Relaxed structures: KRhSe2

In KRhSe2, one K atom in 7 was replaced by Ca or Sr. All runs used one cell of 28 atoms, in which the atoms and the lattice relaxed.

KRhSe2 (R-3m), relaxed in MS-B86bl (VASP):
{"group": "R-3m", "cell": {"a": 3.872, "c": 21.663}, "sites": [["K", "3a", 0, 0, 0], ["Rh", "3b", 0, 0, 0.5], ["Se", "6c", 0, 0, 0.2215]]}

Ca substituting for K in KRhSe2 (R-3m), 1 in 7, relaxed in r2SCAN (VASP):
{"group": "R-3", "cell": {"a": 10.268, "c": 20.654}, "sites": [["Ca", "3a", 0, 0, 0], ["K", "18f", 0.0451, 0.8115, 0.6663], ["Rh", "3b", 0, 0, 0.5], ["Rh", "18f", 0.0475, 0.8102, 0.167], ["Se", "6c", 0, 0, 0.2245], ["Se", "18f", 0.0456, 0.8147, 0.8938], ["Se", "18f", 0.0481, 0.8085, 0.4428]]}

Ca substituting for K in KRhSe2 (R-3m), 1 in 7, relaxed in PBEsol (GPAW):
{"group": "R-3", "cell": {"a": 10.253, "c": 20.155}, "sites": [["Ca", "3a", 0, 0, 0], ["K", "18f", 0.0455, 0.811, 0.6662], ["Rh", "3b", 0, 0, 0.5], ["Rh", "18f", 0.047, 0.8096, 0.1673], ["Se", "6c", 0, 0, 0.2243], ["Se", "18f", 0.0455, 0.8143, 0.8927], ["Se", "18f", 0.0481, 0.8087, 0.4433]]}

Ca substituting for K in KRhSe2 (R-3m), 1 in 7, relaxed in MS-B86bl (VASP):
{"group": "R-3", "cell": {"a": 10.31, "c": 20.935}, "sites": [["Ca", "3a", 0, 0, 0], ["K", "18f", 0.0448, 0.2337, 0.6662], ["Rh", "3b", 0, 0, 0.5], ["Rh", "18f", 0.0476, 0.2374, 0.1671], ["Se", "6c", 0, 0, 0.2226], ["Se", "18f", 0.0457, 0.2309, 0.8917], ["Se", "18f", 0.0479, 0.2394, 0.4448]]}

Sr substituting for K in KRhSe2 (R-3m), 1 in 7, relaxed in r2SCAN (VASP):
{"group": "R-3", "cell": {"a": 10.289, "c": 20.796}, "sites": [["K", "18f", 0.0435, 0.8123, 0.6666], ["Rh", "3b", 0, 0, 0.5], ["Rh", "18f", 0.0482, 0.8105, 0.1662], ["Se", "6c", 0, 0, 0.2232], ["Se", "18f", 0.0469, 0.8108, 0.8928], ["Se", "18f", 0.0482, 0.8089, 0.443], ["Sr", "3a", 0, 0, 0]]}

Sr substituting for K in KRhSe2 (R-3m), 1 in 7, relaxed in PBEsol (GPAW):
{"group": "R-3", "cell": {"a": 10.276, "c": 20.272}, "sites": [["K", "18f", 0.0442, 0.2321, 0.6666], ["Rh", "3b", 0, 0, 0.5], ["Rh", "18f", 0.0477, 0.2376, 0.1661], ["Se", "6c", 0, 0, 0.2227], ["Se", "18f", 0.0469, 0.2365, 0.8919], ["Se", "18f", 0.0484, 0.2392, 0.4436], ["Sr", "3a", 0, 0, 0]]}

Sr substituting for K in KRhSe2 (R-3m), 1 in 7, relaxed in MS-B86bl (VASP):
{"group": "R-3", "cell": {"a": 10.334, "c": 21.049}, "sites": [["K", "18f", 0.0433, 0.2315, 0.6665], ["Rh", "3b", 0, 0, 0.5], ["Rh", "18f", 0.0483, 0.2377, 0.1664], ["Se", "6c", 0, 0, 0.2214], ["Se", "18f", 0.047, 0.2357, 0.8907], ["Se", "18f", 0.0479, 0.239, 0.4449], ["Sr", "3a", 0, 0, 0]]}
